Relaxed structures from a DFT study of Be on B's site in BN (F-43m)

They can include metastable forms, forms that only their symmetry keeps from distorting, and reference structures, such as a clean host or a free molecule. Many lattices were held, and may come from another functional.

A supercell with the defect (31 B, 1 Be and 32 N atoms, charge -1), relaxed in r2SCAN:
64
Lattice="0 7.2267 0 -7.2267 0 0 0 0 7.2267" pbc="T T T"
B -5.422 1.805 0.018
B -1.803 5.424 0.018
N -2.711 0.901 0.903
N -4.509 2.718 0.905
N -0.903 2.709 0.903
N -6.325 4.516 0.903
N -2.72 4.507 0.905
N -4.518 6.324 0.903
N -6.277 0.949 0.951
N -0.951 6.275 0.951
B -5.422 0.02 1.803
B -7.207 1.805 1.803
B -3.61 1.806 1.804
B -5.42 3.617 1.804
B -1.804 3.612 1.804
B -3.615 5.422 1.804
B -0.018 5.424 1.803
B -1.803 7.209 1.803
N -4.509 0.903 2.72
N -0.903 0.901 2.711
N -6.323 2.718 2.72
N -2.711 2.709 2.711
N -4.518 4.516 2.711
N -0.905 4.507 2.72
N -6.325 6.324 2.711
N -2.72 6.322 2.72
B -7.226 0.001 3.612
B -3.612 0.001 3.612
B -5.42 1.806 3.615
B -1.804 1.806 3.61
B -7.226 3.614 3.612
B -3.612 3.614 3.612
B -5.42 5.422 3.61
B -1.804 5.422 3.615
N -6.325 0.901 4.518
N -2.72 0.903 4.509
N -4.518 2.709 4.518
N -0.905 2.718 4.509
N -6.323 4.507 4.509
N -2.711 4.516 4.518
N -4.509 6.322 4.509
N -0.903 6.324 4.518
B -1.803 0.02 5.422
B -3.615 1.806 5.42
B -0.018 1.805 5.422
B -5.42 3.612 5.42
B -1.804 3.617 5.42
B -7.207 5.424 5.422
B -3.61 5.422 5.42
B -5.422 7.209 5.422
N -4.518 0.901 6.325
N -0.951 0.949 6.277
N -6.325 2.709 6.325
N -2.72 2.718 6.323
N -4.509 4.507 6.323
N -0.903 4.516 6.325
N -6.277 6.275 6.277
N -2.711 6.324 6.325
Be -7.226 0.001 7.226
B -3.612 0.001 7.226
B -1.803 1.805 7.207
B -7.226 3.614 7.226
B -3.612 3.614 7.226
B -5.422 5.424 7.207

A supercell with the defect (107 B, 1 Be and 108 N atoms, charge -1), relaxed in r2SCAN:
216
Lattice="0 10.84 0 -10.84 0 0 0 0 10.84" pbc="T T T"
B -7.232 0 0
B -3.608 0 0
Be 0 0 0
B -9.036 1.804 0.02
B -5.42 1.806 0
B -7.225 3.615 0.003
B 0 3.608 0
B -9.034 5.42 0
B -5.42 5.42 0
B -1.806 5.42 0
B -3.615 7.225 0.003
B 0 7.232 0
B -5.42 9.034 0
B -1.804 9.036 0.02
N -6.322 0.904 0.905
N -2.711 0.902 0.902
N -8.117 2.723 0.907
N -4.517 2.711 0.903
N -0.902 2.711 0.902
N -9.936 4.518 0.905
N -6.32 4.52 0.904
N -2.711 4.517 0.903
N -8.129 6.323 0.903
N -4.52 6.32 0.904
N -0.905 6.322 0.905
N -9.938 8.129 0.902
N -6.323 8.129 0.903
N -2.724 8.116 0.906
N -8.129 9.938 0.902
N -4.518 9.935 0.905
N -9.887 0.953 0.953
N -0.953 9.887 0.953
B -9.036 0.02 1.804
B -5.42 0 1.806
B -10.82 1.804 1.804
B -7.225 1.81 1.81
B -3.608 1.802 1.802
B -9.03 3.615 1.81
B -5.418 3.613 1.806
B -1.802 3.608 1.802
B -7.227 5.422 1.806
B -3.613 5.419 1.806
B 0 5.42 1.806
B -9.038 7.232 1.802
B -5.422 7.227 1.806
B -1.809 7.225 1.809
B -7.232 9.038 1.802
B -3.615 9.031 1.809
B -0.02 9.036 1.804
B -1.804 10.82 1.804
N -8.117 0.906 2.724
N -4.517 0.903 2.711
N -0.902 0.902 2.711
N -9.934 2.723 2.724
N -6.32 2.713 2.713
N -2.709 2.709 2.709
N -8.127 4.52 2.713
N -4.516 4.516 2.711
N -0.903 4.517 2.711
N -9.937 6.323 2.711
N -6.324 6.324 2.711
N -2.713 6.32 2.713
N -8.131 8.131 2.709
N -4.52 8.127 2.713
N -0.906 8.116 2.724
N -9.938 9.938 2.711
N -6.323 9.937 2.711
N -2.724 9.934 2.724
B -7.225 0.003 3.615
B 0 0 3.608
B -9.03 1.81 3.615
B -5.418 1.807 3.613
B -1.802 1.802 3.608
B -10.837 3.615 3.615
B -7.226 3.614 3.614
B -3.611 3.611 3.611
B -9.033 5.422 3.613
B -5.42 5.42 3.613
B -1.806 5.419 3.613
B -7.229 7.229 3.611
B -3.614 7.226 3.614
B -0.003 7.225 3.615
B -9.038 9.038 3.608
B -5.422 9.034 3.613
B -1.809 9.031 3.615
B -3.615 10.837 3.615
N -9.936 0.904 4.518
N -6.32 0.904 4.52
N -2.711 0.903 4.517
N -8.127 2.713 4.52
N -4.516 2.711 4.516
N -0.903 2.711 4.517
N -9.936 4.52 4.52
N -6.323 4.517 4.518
N -2.711 4.516 4.516
N -8.129 6.324 4.516
N -4.518 6.322 4.518
N -0.904 6.32 4.52
N -9.937 8.129 4.517
N -6.324 8.129 4.516
N -2.713 8.127 4.52
N -8.129 9.937 4.517
N -4.52 9.936 4.52
N -0.905 9.935 4.518
B -9.034 0 5.42
B -5.42 0 5.42
B -1.806 0 5.42
B -7.227 1.807 5.422
B -3.613 1.807 5.418
B 0 1.806 5.42
B -9.033 3.613 5.422
B -5.42 3.613 5.42
B -1.806 3.613 5.418
B -7.227 5.42 5.42
B -3.613 5.42 5.42
B 0 5.42 5.42
B -9.033 7.227 5.418
B -5.42 7.227 5.42
B -1.806 7.227 5.422
B -7.227 9.034 5.418
B -3.613 9.034 5.422
B 0 9.034 5.42
N -8.129 0.903 6.323
N -4.52 0.904 6.32
N -0.905 0.904 6.322
N -9.937 2.711 6.323
N -6.324 2.711 6.324
N -2.713 2.713 6.32
N -8.129 4.516 6.324
N -4.518 4.517 6.323
N -0.904 4.52 6.32
N -9.936 6.32 6.32
N -6.323 6.322 6.323
N -2.711 6.324 6.324
N -8.127 8.127 6.32
N -4.516 8.129 6.324
N -0.903 8.129 6.323
N -9.936 9.935 6.322
N -6.32 9.936 6.32
N -2.711 9.937 6.323
B -3.615 0.003 7.225
B 0 0 7.232
B -9.038 1.802 7.232
B -5.422 1.807 7.227
B -1.81 1.81 7.225
B -7.229 3.611 7.229
B -3.614 3.614 7.226
B -0.003 3.615 7.225
B -9.033 5.418 7.227
B -5.42 5.42 7.227
B -1.806 5.422 7.227
B -10.837 7.225 7.225
B -7.226 7.226 7.226
B -3.611 7.229 7.229
B -9.03 9.03 7.225
B -5.418 9.034 7.227
B -1.802 9.038 7.232
B -7.225 10.837 7.225
N -9.938 0.902 8.129
N -6.323 0.903 8.129
N -2.724 0.906 8.117
N -8.131 2.709 8.131
N -4.52 2.713 8.127
N -0.907 2.723 8.117
N -9.937 4.517 8.129
N -6.324 4.516 8.129
N -2.713 4.52 8.127
N -8.127 6.32 8.127
N -4.516 6.324 8.129
N -0.903 6.323 8.129
N -9.934 8.116 8.117
N -6.32 8.127 8.127
N -2.709 8.131 8.131
N -8.117 9.933 8.117
N -4.517 9.937 8.129
N -0.902 9.938 8.129
B -5.42 0 9.034
B -1.804 0.02 9.036
B -7.232 1.802 9.038
B -3.615 1.81 9.03
B -0.02 1.804 9.036
B -9.038 3.608 9.038
B -5.422 3.613 9.033
B -1.81 3.615 9.03
B -7.227 5.418 9.033
B -3.613 5.422 9.033
B 0 5.42 9.034
B -9.03 7.225 9.03
B -5.418 7.227 9.033
B -1.802 7.232 9.038
B -10.82 9.036 9.036
B -7.225 9.03 9.03
B -3.608 9.038 9.038
B -9.036 10.82 9.036
N -8.129 0.902 9.938
N -4.518 0.904 9.936
N -0.953 0.953 9.887
N -9.938 2.711 9.938
N -6.323 2.711 9.937
N -2.724 2.723 9.934
N -8.129 4.517 9.937
N -4.52 4.52 9.936
N -0.905 4.518 9.936
N -9.936 6.322 9.936
N -6.32 6.32 9.936
N -2.711 6.323 9.937
N -8.117 8.116 9.934
N -4.517 8.129 9.937
N -0.902 8.129 9.938
N -9.887 9.887 9.887
N -6.322 9.935 9.936
N -2.711 9.938 9.938
B -1.804 1.804 10.82
B -3.615 3.615 10.837
B -7.225 7.225 10.837
B -9.036 9.036 10.82

A supercell with the defect (31 B, 1 Be and 32 N atoms, charge -1), relaxed in HSE06 with r2SCAN's correction to the forces for the k-mesh:
64
Lattice="0 7.1949 0 -7.1949 0 0 0 0 7.1949" pbc="T T T"
Be -7.194 0.001 -0.001
B -5.397 1.798 0.017
B -1.796 5.399 0.017
N -6.249 0.946 0.948
N -2.699 0.897 0.899
N -4.489 2.706 0.901
N -0.899 2.697 0.899
N -6.297 4.496 0.899
N -2.708 4.487 0.901
N -0.948 6.247 0.948
N -4.498 6.296 0.899
B -5.397 0.019 1.796
B -7.176 1.798 1.796
B -3.594 1.798 1.796
B -5.397 3.601 1.796
B -1.796 3.596 1.796
B -3.599 5.398 1.796
B -0.017 5.399 1.796
B -1.796 7.178 1.796
N -4.489 0.899 2.708
N -0.899 0.897 2.699
N -6.296 2.706 2.708
N -2.699 2.697 2.699
N -4.498 4.496 2.699
N -0.901 4.487 2.708
N -6.297 6.296 2.699
N -2.708 6.294 2.708
B -7.194 0.001 3.596
B -3.597 0.001 3.597
B -5.397 1.798 3.599
B -1.796 1.798 3.594
B -7.194 3.598 3.597
B -3.596 3.598 3.596
B -5.397 5.398 3.594
B -1.796 5.398 3.599
N -6.297 0.897 4.498
N -2.708 0.899 4.489
N -4.498 2.697 4.498
N -0.901 2.706 4.489
N -6.296 4.487 4.489
N -2.699 4.496 4.498
N -4.489 6.294 4.489
N -0.899 6.296 4.498
B -1.796 0.019 5.397
B -3.599 1.798 5.397
B -0.017 1.798 5.397
B -5.397 3.596 5.397
B -1.796 3.601 5.397
B -7.176 5.399 5.397
B -3.594 5.398 5.397
B -5.397 7.178 5.397
N -0.948 0.946 6.249
N -6.249 6.247 6.249
N -4.498 0.897 6.297
N -6.297 2.697 6.297
N -2.708 2.706 6.296
N -4.489 4.487 6.296
N -0.899 4.496 6.297
N -2.699 6.296 6.297
B -3.596 0.001 7.194
B -1.796 1.798 7.176
B -7.194 3.598 7.194
B -3.597 3.598 7.194
B -5.397 5.399 7.176

A supercell with the defect (31 B, 1 Be and 32 N atoms, charge -1), relaxed in PBEsol with r2SCAN's correction to the forces for the k-mesh:
64
Lattice="0 7.2134 0 -7.2134 0 0 0 0 7.2134" pbc="T T T"
B -5.411 1.802 0.016
B -1.8 5.413 0.016
N -2.706 0.9 0.902
N -4.501 2.713 0.903
N -0.902 2.704 0.902
N -6.314 4.507 0.902
N -2.715 4.498 0.903
N -4.509 6.312 0.902
N -6.265 0.949 0.951
N -0.951 6.263 0.951
B -5.411 0.018 1.8
B -7.195 1.802 1.8
B -3.603 1.803 1.801
B -5.41 3.61 1.801
B -1.801 3.605 1.801
B -3.608 5.412 1.801
B -0.016 5.413 1.8
B -1.8 7.197 1.8
N -4.501 0.901 2.715
N -0.902 0.9 2.706
N -6.312 2.713 2.715
N -2.706 2.704 2.706
N -4.51 4.508 2.706
N -0.903 4.498 2.715
N -6.314 6.312 2.706
N -2.715 6.31 2.715
B -7.212 0.001 3.606
B -3.606 0.001 3.606
B -5.41 1.803 3.608
B -1.801 1.803 3.603
B -7.212 3.608 3.606
B -3.606 3.608 3.606
B -5.41 5.412 3.603
B -1.801 5.412 3.608
N -6.314 0.9 4.509
N -2.715 0.901 4.501
N -4.51 2.704 4.51
N -0.903 2.713 4.501
N -6.312 4.498 4.501
N -2.706 4.508 4.51
N -4.501 6.31 4.501
N -0.902 6.312 4.509
B -1.8 0.018 5.411
B -3.608 1.803 5.41
B -0.016 1.802 5.411
B -5.41 3.605 5.41
B -1.801 3.61 5.41
B -7.195 5.413 5.411
B -3.603 5.412 5.41
B -5.411 7.197 5.411
N -4.509 0.9 6.314
N -0.951 0.949 6.265
N -6.314 2.704 6.314
N -2.715 2.713 6.312
N -4.501 4.498 6.312
N -0.902 4.507 6.314
N -6.265 6.263 6.265
N -2.706 6.312 6.314
Be -7.212 0.001 7.212
B -3.606 0.001 7.212
B -1.8 1.802 7.195
B -7.212 3.608 7.212
B -3.606 3.608 7.212
B -5.411 5.413 7.195
